Relaxed structures: MgZn4O5

In MgZn4O5, one Zn atom in 20 (site 2 of 2) was replaced by Cu, Ga or Sn. All runs used one cell of 50 atoms, in which the atoms and the lattice relaxed.

Cu substituting for Zn (site 2 of 2) in MgZn4O5 (I4/mmm), 1 in 20, spin-polarized, relaxed in r2SCAN:
{"group": "I4", "cell": {"a": 6.699, "c": 21.462}, "sites": [["Cu", "2a", 0, 0, 0.8997], ["Mg", "2a", 0, 0, 0.6985], ["Mg", "8c", 0.1001, 0.6992, 0.2001], ["O", "2a", 0, 0, 0.0064], ["O", "2a", 0, 0, 0.1999], ["O", "2a", 0, 0, 0.3997], ["O", "2a", 0, 0, 0.6005], ["O", "2a", 0, 0, 0.7937], ["O", "8c", 0.0956, 0.7082, 0.8998], ["O", "8c", 0.098, 0.6998, 0.2997], ["O", "8c", 0.0985, 0.6995, 0.4991], ["O", "8c", 0.1012, 0.6989, 0.6998], ["O", "8c", 0.102, 0.6975, 0.1014], ["Zn", "2a", 0, 0, 0.1017], ["Zn", "2a", 0, 0, 0.2997], ["Zn", "2a", 0, 0, 0.5007], ["Zn", "8c", 0.099, 0.7034, 0.7994], ["Zn", "8c", 0.0993, 0.7025, 0.0009], ["Zn", "8c", 0.1003, 0.6997, 0.3995], ["Zn", "8c", 0.1005, 0.6993, 0.6002]]}

Cu substituting for Zn (site 2 of 2) in MgZn4O5 (I4/mmm), 1 in 20, spin-polarized, relaxed in PBEsol:
{"group": "I4", "cell": {"a": 6.701, "c": 21.443}, "sites": [["Cu", "2a", 0, 0, 0.4998], ["Mg", "2a", 0, 0, 0.2983], ["Mg", "8c", 0.1002, 0.6991, 0.8002], ["O", "2a", 0, 0, 0.2001], ["O", "2a", 0, 0, 0.3937], ["O", "2a", 0, 0, 0.6068], ["O", "2a", 0, 0, 0.7999], ["O", "2a", 0, 0, 0.9998], ["O", "8c", 0.0955, 0.7082, 0.4998], ["O", "8c", 0.0977, 0.6999, 0.9], ["O", "8c", 0.0984, 0.6995, 0.0989], ["O", "8c", 0.1013, 0.6988, 0.2999], ["O", "8c", 0.1024, 0.6971, 0.7011], ["Zn", "2a", 0, 0, 0.1007], ["Zn", "2a", 0, 0, 0.7018], ["Zn", "2a", 0, 0, 0.8999], ["Zn", "8c", 0.0989, 0.7038, 0.3996], ["Zn", "8c", 0.0992, 0.7028, 0.6008], ["Zn", "8c", 0.1003, 0.6997, 0.9995], ["Zn", "8c", 0.1007, 0.6992, 0.1999]]}

Ga substituting for Zn (site 2 of 2) in MgZn4O5 (I4/mmm), 1 in 20, relaxed in r2SCAN:
{"group": "I4", "cell": {"a": 6.756, "c": 21.32}, "sites": [["Ga", "2a", 0, 0, 0.8993], ["Mg", "2a", 0, 0, 0.7002], ["Mg", "8c", 0.1, 0.7002, 0.2001], ["O", "2a", 0, 0, 0.2005], ["O", "2a", 0, 0, 0.3994], ["O", "2a", 0, 0, 0.6014], ["O", "2a", 0, 0, 0.803], ["O", "2a", 0, 0, 0.9947], ["O", "8c", 0.0918, 0.7142, 0.8992], ["O", "8c", 0.099, 0.7016, 0.1011], ["O", "8c", 0.099, 0.6997, 0.4993], ["O", "8c", 0.0993, 0.6997, 0.2995], ["O", "8c", 0.0995, 0.7009, 0.7005], ["Zn", "2a", 0, 0, 0.1009], ["Zn", "2a", 0, 0, 0.2996], ["Zn", "2a", 0, 0, 0.501], ["Zn", "8c", 0.0992, 0.7017, 0.3996], ["Zn", "8c", 0.0998, 0.7004, 0.6001], ["Zn", "8c", 0.1005, 0.6985, 0.0014], ["Zn", "8c", 0.101, 0.6975, 0.7993]]}

Ga substituting for Zn (site 2 of 2) in MgZn4O5 (I4/mmm), 1 in 20, relaxed in PBEsol:
{"group": "I4", "cell": {"a": 6.759, "c": 21.299}, "sites": [["Ga", "2a", 0, 0, 0.8993], ["Mg", "2a", 0, 0, 0.7002], ["Mg", "8c", 0.1, 0.7002, 0.2001], ["O", "2a", 0, 0, 0.2006], ["O", "2a", 0, 0, 0.3995], ["O", "2a", 0, 0, 0.6011], ["O", "2a", 0, 0, 0.8031], ["O", "2a", 0, 0, 0.9949], ["O", "8c", 0.0918, 0.7137, 0.8993], ["O", "8c", 0.099, 0.7017, 0.1008], ["O", "8c", 0.099, 0.6997, 0.4991], ["O", "8c", 0.0994, 0.6997, 0.2999], ["O", "8c", 0.0995, 0.7008, 0.7005], ["Zn", "2a", 0, 0, 0.1006], ["Zn", "2a", 0, 0, 0.2997], ["Zn", "2a", 0, 0, 0.501], ["Zn", "8c", 0.0991, 0.7018, 0.3996], ["Zn", "8c", 0.0998, 0.7004, 0.6], ["Zn", "8c", 0.1006, 0.6984, 0.0014], ["Zn", "8c", 0.101, 0.6975, 0.7994]]}

Sn substituting for Zn (site 2 of 2) in MgZn4O5 (I4/mmm), 1 in 20, relaxed in r2SCAN:
{"group": "I4", "cell": {"a": 6.786, "c": 21.557}, "sites": [["Mg", "2a", 0, 0, 0.6984], ["Mg", "8c", 0.1014, 0.6992, 0.1993], ["O", "2a", 0, 0, 0.0114], ["O", "2a", 0, 0, 0.199], ["O", "2a", 0, 0, 0.4002], ["O", "2a", 0, 0, 0.6004], ["O", "2a", 0, 0, 0.7945], ["O", "8c", 0.1006, 0.6994, 0.6994], ["O", "8c", 0.103, 0.6948, 0.1022], ["O", "8c", 0.1034, 0.7011, 0.2968], ["O", "8c", 0.1044, 0.6988, 0.5011], ["O", "8c", 0.1122, 0.6799, 0.898], ["Sn", "2a", 0, 0, 0.8995], ["Zn", "2a", 0, 0, 0.1038], ["Zn", "2a", 0, 0, 0.2993], ["Zn", "2a", 0, 0, 0.5011], ["Zn", "8c", 0.1006, 0.6967, 0.0039], ["Zn", "8c", 0.1013, 0.7059, 0.3995], ["Zn", "8c", 0.1014, 0.7004, 0.6009], ["Zn", "8c", 0.1018, 0.6935, 0.7971]]}

Sn substituting for Zn (site 2 of 2) in MgZn4O5 (I4/mmm), 1 in 20, relaxed in PBEsol:
{"group": "I4", "cell": {"a": 6.787, "c": 21.522}, "sites": [["Mg", "2a", 0, 0, 0.6981], ["Mg", "8c", 0.1012, 0.6993, 0.1993], ["O", "2a", 0, 0, 0.01], ["O", "2a", 0, 0, 0.1991], ["O", "2a", 0, 0, 0.4001], ["O", "2a", 0, 0, 0.6], ["O", "2a", 0, 0, 0.7943], ["O", "8c", 0.1007, 0.6992, 0.6994], ["O", "8c", 0.1028, 0.6953, 0.1018], ["O", "8c", 0.1034, 0.7009, 0.2974], ["O", "8c", 0.1044, 0.699, 0.501], ["O", "8c", 0.1117, 0.6807, 0.8986], ["Sn", "2a", 0, 0, 0.9002], ["Zn", "2a", 0, 0, 0.1033], ["Zn", "2a", 0, 0, 0.2996], ["Zn", "2a", 0, 0, 0.5011], ["Zn", "8c", 0.101, 0.6957, 0.0037], ["Zn", "8c", 0.1013, 0.7059, 0.3994], ["Zn", "8c", 0.1014, 0.6942, 0.7973], ["Zn", "8c", 0.1016, 0.7003, 0.6006]]}
